Relaxed structures: PbCdSn2Se4

One point defect at a time was put into PbCdSn2Se4: Pb-on-Se antisite (next to 2 Cd and 4 Sn); Sn vacancy; Cd-on-Sn antisite. The perfect cell has 32 atoms. Its lattice was held, and the atoms relaxed.

PbCdSn2Se4 (Pmmm), relaxed in r2SCAN+rVV10:
{"group": "Pmmm", "cell": {"a": 4.174, "b": 5.977, "c": 8.412}, "sites": [["Cd", "1a", 0, 0, 0], ["Pb", "1c", 0, 0, 0.5], ["Se", "1e", 0, 0.5, 0], ["Se", "1g", 0, 0.5, 0.5], ["Se", "2s", 0.5, 0, 0.229], ["Sn", "2t", 0.5, 0.5, 0.2447]]}

A neutral Pb-on-Se antisite (next to 2 Cd and 4 Sn) in PbCdSn2Se4 (Pmmm), 32-atom cell, relaxed in r2SCAN:
{"group": "Fmmm", "cell": {"a": 12.037, "b": 16.818, "c": 16.89}, "sites": [["Cd", "8e", 0.25, 0.25, 0], ["Cd", "8g", 0.2497, 0, 0.5], ["Pb", "4b", 0, 0, 0.5], ["Pb", "8d", 0.25, 0, 0.25], ["Pb", "8f", 0.25, 0.25, 0.25], ["Se", "4a", 0, 0, 0], ["Se", "8c", 0, 0.25, 0.25], ["Se", "8h", 0, 0.2498, 0.5], ["Se", "8i", 0, 0, 0.2483], ["Se", "32p", 0.2485, 0.1269, 0.1165], ["Sn", "16m", 0, 0.1245, 0.122], ["Sn", "16m", 0, 0.129, 0.3749]]}

A neutral Pb-on-Se antisite (next to 2 Cd and 4 Sn) in PbCdSn2Se4 (Pmmm), 32-atom cell, relaxed in PBEsol:
{"group": "Fmmm", "cell": {"a": 11.872, "b": 16.655, "c": 16.682}, "sites": [["Cd", "8e", 0.25, 0.25, 0], ["Cd", "8g", 0.2471, 0, 0], ["Pb", "4b", 0, 0, 0.5], ["Pb", "8d", 0.25, 0, 0.25], ["Pb", "8f", 0.25, 0.25, 0.25], ["Se", "4a", 0, 0, 0], ["Se", "8c", 0, 0.25, 0.25], ["Se", "8h", 0, 0.2494, 0], ["Se", "8i", 0, 0, 0.2492], ["Se", "32p", 0.2487, 0.1265, 0.1162], ["Sn", "16m", 0, 0.1248, 0.1225], ["Sn", "16m", 0, 0.129, 0.3742]]}

A neutral Pb-on-Se antisite (next to 2 Cd and 4 Sn) in PbCdSn2Se4 (Pmmm), 32-atom cell, relaxed in r2SCAN+rVV10:
{"group": "Fmmm", "cell": {"a": 11.955, "b": 16.697, "c": 16.824}, "sites": [["Cd", "8e", 0.25, 0.25, 0], ["Cd", "8g", 0.2499, 0, 0], ["Pb", "4b", 0, 0, 0.5], ["Pb", "8d", 0.25, 0, 0.25], ["Pb", "8f", 0.25, 0.25, 0.25], ["Se", "4a", 0, 0, 0], ["Se", "8c", 0, 0.25, 0.25], ["Se", "8h", 0, 0.2499, 0.5], ["Se", "8i", 0, 0, 0.2486], ["Se", "32p", 0.2485, 0.1268, 0.1165], ["Sn", "16m", 0, 0.1246, 0.1222], ["Sn", "16m", 0, 0.1288, 0.3749]]}

A neutral Sn vacancy in PbCdSn2Se4 (Pmmm), 32-atom cell, relaxed in r2SCAN:
{"group": "Fmm2", "cell": {"a": 12.037, "b": 16.818, "c": 16.89}, "sites": [["Cd", "16e", 0.2456, 0.1236, 0.3758], ["Pb", "16e", 0.2461, 0.1223, 0.13], ["Se", "8b", 0.25, 0.25, 0.2601], ["Se", "8b", 0.25, 0.25, 0.4888], ["Se", "8c", 0, 0.1237, 0.8706], ["Se", "8c", 0, 0.1246, 0.6187], ["Se", "8c", 0, 0.1269, 0.1193], ["Se", "8c", 0, 0.1284, 0.3743], ["Se", "8d", 0.2417, 0, 0.7615], ["Se", "8d", 0.2499, 0, 0.4901], ["Sn", "4a", 0, 0, 0.004], ["Sn", "4a", 0, 0, 0.4945], ["Sn", "4a", 0, 0, 0.7563], ["Sn", "8c", 0, 0.2454, 0.2547], ["Sn", "8c", 0, 0.2468, 0.4967]]}

A neutral Sn vacancy in PbCdSn2Se4 (Pmmm), 32-atom cell, relaxed in PBEsol:
{"group": "Fmm2", "cell": {"a": 11.872, "b": 16.655, "c": 16.682}, "sites": [["Cd", "16e", 0.2461, 0.124, 0.375], ["Pb", "16e", 0.2464, 0.1222, 0.1289], ["Se", "8b", 0.25, 0.25, 0.2605], ["Se", "8b", 0.25, 0.25, 0.4896], ["Se", "8c", 0, 0.124, 0.6237], ["Se", "8c", 0, 0.1244, 0.8732], ["Se", "8c", 0, 0.1266, 0.3749], ["Se", "8c", 0, 0.128, 0.1206], ["Se", "8d", 0.2427, 0, 0.7621], ["Se", "8d", 0.2499, 0, 0.4903], ["Sn", "4a", 0, 0, 0.0012], ["Sn", "4a", 0, 0, 0.4926], ["Sn", "4a", 0, 0, 0.7538], ["Sn", "8c", 0, 0.2458, 0.2514], ["Sn", "8c", 0, 0.2476, 0.4961]]}

A neutral Sn vacancy in PbCdSn2Se4 (Pmmm), 32-atom cell, relaxed in r2SCAN+rVV10:
{"group": "Fmm2", "cell": {"a": 11.955, "b": 16.697, "c": 16.824}, "sites": [["Cd", "16e", 0.2458, 0.1237, 0.3753], ["Pb", "16e", 0.2462, 0.1222, 0.1295], ["Se", "8b", 0.25, 0.25, 0.2603], ["Se", "8b", 0.25, 0.25, 0.4893], ["Se", "8c", 0, 0.1239, 0.8716], ["Se", "8c", 0, 0.1247, 0.6208], ["Se", "8c", 0, 0.1266, 0.1204], ["Se", "8c", 0, 0.1272, 0.3745], ["Se", "8d", 0.2431, 0, 0.7615], ["Se", "8d", 0.25, 0, 0.4903], ["Sn", "4a", 0, 0, 0.0028], ["Sn", "4a", 0, 0, 0.4936], ["Sn", "4a", 0, 0, 0.755], ["Sn", "8c", 0, 0.2453, 0.2533], ["Sn", "8c", 0, 0.2473, 0.4965]]}

A neutral Cd-on-Sn antisite in PbCdSn2Se4 (Pmmm), 32-atom cell, relaxed in r2SCAN:
{"group": "Fmm2", "cell": {"a": 12.037, "b": 16.818, "c": 16.89}, "sites": [["Cd", "4a", 0, 0, 0.2483], ["Cd", "16e", 0.2499, 0.1244, 0.8733], ["Pb", "16e", 0.2488, 0.1249, 0.1244], ["Se", "8b", 0.25, 0.25, 0.2604], ["Se", "8b", 0.25, 0.25, 0.4887], ["Se", "8c", 0, 0.1204, 0.3751], ["Se", "8c", 0, 0.1209, 0.1309], ["Se", "8c", 0, 0.1235, 0.6328], ["Se", "8c", 0, 0.1283, 0.8793], ["Se", "8d", 0.2429, 0, 0.2606], ["Se", "8d", 0.2497, 0, 0.9898], ["Sn", "4a", 0, 0, 0.4942], ["Sn", "4a", 0, 0, 0.7486], ["Sn", "4a", 0, 0, 0.9979], ["Sn", "8c", 0, 0.2484, 0.4918], ["Sn", "8c", 0, 0.2499, 0.2507]]}

A neutral Cd-on-Sn antisite in PbCdSn2Se4 (Pmmm), 32-atom cell, relaxed in PBEsol:
{"group": "Fmm2", "cell": {"a": 11.872, "b": 16.655, "c": 16.682}, "sites": [["Cd", "4a", 0, 0, 0.251], ["Cd", "16e", 0.2492, 0.1245, 0.3746], ["Pb", "16e", 0.2495, 0.1249, 0.1253], ["Se", "8b", 0.25, 0.25, 0.2605], ["Se", "8b", 0.25, 0.25, 0.4893], ["Se", "8c", 0, 0.1215, 0.1283], ["Se", "8c", 0, 0.122, 0.3725], ["Se", "8c", 0, 0.1244, 0.6262], ["Se", "8c", 0, 0.1257, 0.8756], ["Se", "8d", 0.243, 0, 0.2604], ["Se", "8d", 0.2499, 0, 0.9902], ["Sn", "4a", 0, 0, 0.4969], ["Sn", "4a", 0, 0, 0.7513], ["Sn", "4a", 0, 0, 0.9983], ["Sn", "8c", 0, 0.2493, 0.2524], ["Sn", "8c", 0, 0.2494, 0.4961]]}

A neutral Cd-on-Sn antisite in PbCdSn2Se4 (Pmmm), 32-atom cell, relaxed in r2SCAN+rVV10:
{"group": "Fmm2", "cell": {"a": 11.955, "b": 16.697, "c": 16.824}, "sites": [["Cd", "4a", 0, 0, 0.2491], ["Cd", "16e", 0.2499, 0.1244, 0.3737], ["Pb", "16e", 0.2491, 0.125, 0.1246], ["Se", "8b", 0.25, 0.25, 0.2604], ["Se", "8b", 0.25, 0.25, 0.4889], ["Se", "8c", 0, 0.1207, 0.3743], ["Se", "8c", 0, 0.1212, 0.1299], ["Se", "8c", 0, 0.1238, 0.6309], ["Se", "8c", 0, 0.1276, 0.8782], ["Se", "8d", 0.2429, 0, 0.2604], ["Se", "8d", 0.2498, 0, 0.9899], ["Sn", "4a", 0, 0, 0.4954], ["Sn", "4a", 0, 0, 0.7493], ["Sn", "4a", 0, 0, 0.9981], ["Sn", "8c", 0, 0.2488, 0.4932], ["Sn", "8c", 0, 0.2496, 0.2513]]}
